Na2TiCr2O7 (Fmmm)

The starting structure is that of NaLiTi3O7 (Fmmm), with the Ti on one of its sites replaced by Cr, and Li replaced by Na.

VASP relaxed the atoms and the lattice in PBE+U, with PBE PAW potentials (O, Na_pv, Ti_pv, Cr_pv), a 520 eV cutoff, Gaussian smearing of 0.05 eV, U = 3.7 eV on Cr d and 5×5×5 k-points along the computed cell's own vectors. r2SCAN was run once at that geometry, with no U, from the same starting spins. Its potential for Cr has the 3p shell in the core. The spins are collinear and spin–orbit coupling is left out, so no moment has an orbital part. An atom's moment is the part within a sphere round it, so the atoms' moments needn't add up to the cell's. In a test, such moments on V to Ni lay typically 0.2 to 0.4 μB from measured ordered moments. In a test, a search of spin orders like the one below ended with antiparallel spins for three in four known antiferromagnets, and with parallel ones for seven in eight ferromagnets.

Computing times, on virtual CPUs of a shared Intel Xeon server
Method | k-points | Work | Runs | Total CPU time
PBE+U (VASP) | 5×5×5 | 1 cell of 24 atoms, relaxed | 5 | 3.7 h
r2SCAN (VASP) | 5×5×5 | 1 cell of 24 atoms, fixed geometry | 1 | 91 min
A total includes any relaxation, mostly from another method's geometry, and further runs for band edges, spin states, other properties or references, whose cells and meshes can differ.

The PBE+U formation energy is against the pure elements, each relaxed by the same method but with no U on Cr. It includes the fitted corrections of Wang et al. (2021) that the Materials Project uses: −0.687 eV for each O and −1.999 eV for each Cr. In a test on known compounds, such values lay typically 0.05 eV per atom from measured enthalpies, and over 0.18 in one case of ten. It doesn't show whether the crystal is stable against other compounds.

The crystal is orthorhombic (Fmmm). Its 24-atom cell in POSCAR format:
Na2TiCr2O7
1.0
5.851 0 0
-2.9255 -5.6071 0
-2.9255 0 -8.3669
O Na Ti Cr
14 4 2 4
Direct
0.091 0.7274 0.4547
0.3636 0.2726 0.4547
0.909 0.2726 0.5453
0.6364 0.7274 0.5453
0.3681 0.5 0.7362
0.8681 0.5 0.7362
0.6319 0.5 0.2638
0.1319 0.5 0.2638
0.1177 0 0.8137
0.696 0 0.8137
0.8823 0 0.1863
0.304 0 0.1863
0.1772 0.3545 0
0.8228 0.6455 0
0.3217 0 0.6433
0.6783 0 0.3567
0.3755 0.7511 0
0.6245 0.2489 0
0.25 0.5 0.5
0.75 0.5 0.5
0.0256 0.2599 0.7912
0.7657 0.7401 0.7912
0.9744 0.7401 0.2088
0.2343 0.2599 0.2088

Spin moments in μB, in the same order of atoms:
PBE+U: −0.03 −0.03 −0.03 −0.03 −0.04 −0.04 −0.04 −0.04 −0.23 −0.23 −0.23 −0.23 −0.25 −0.25 0.00 0.00 0.00 0.00 0.04 0.04 2.42 2.42 2.42 2.42
r2SCAN: −0.02 −0.02 −0.02 −0.02 −0.01 −0.01 −0.01 −0.01 −0.18 −0.18 −0.18 −0.18 −0.21 −0.21 0.00 0.00 0.00 0.00 0.05 0.05 2.27 2.27 2.27 2.27

Property | Method and value
Net spin moment of the 24-atom cell | PBE+U gives 8.00 μB, r2SCAN gives 8.00 μB
Formation energy | PBE+U gives −2.368 eV/atom
Volume | PBE+U gives 11.44 Å³ per atom

In PBE+U the state given has parallel spins, and a gap at the computed k-points. Its spins started with sizes of 0.6 μB on Ti and 4 μB on Cr. The crystal was first relaxed from a start with parallel spins, and two other patterns of signs were then tried at that geometry. The first state is the one given. The nearest other had antiparallel spins that cancel, and lay 107 meV per atom of Cr above it. An order that wasn't tried may lie lower. The relaxation kept the symmetry of the atoms and their starting spins. Any distortions of under 0.02 Å were then averaged out.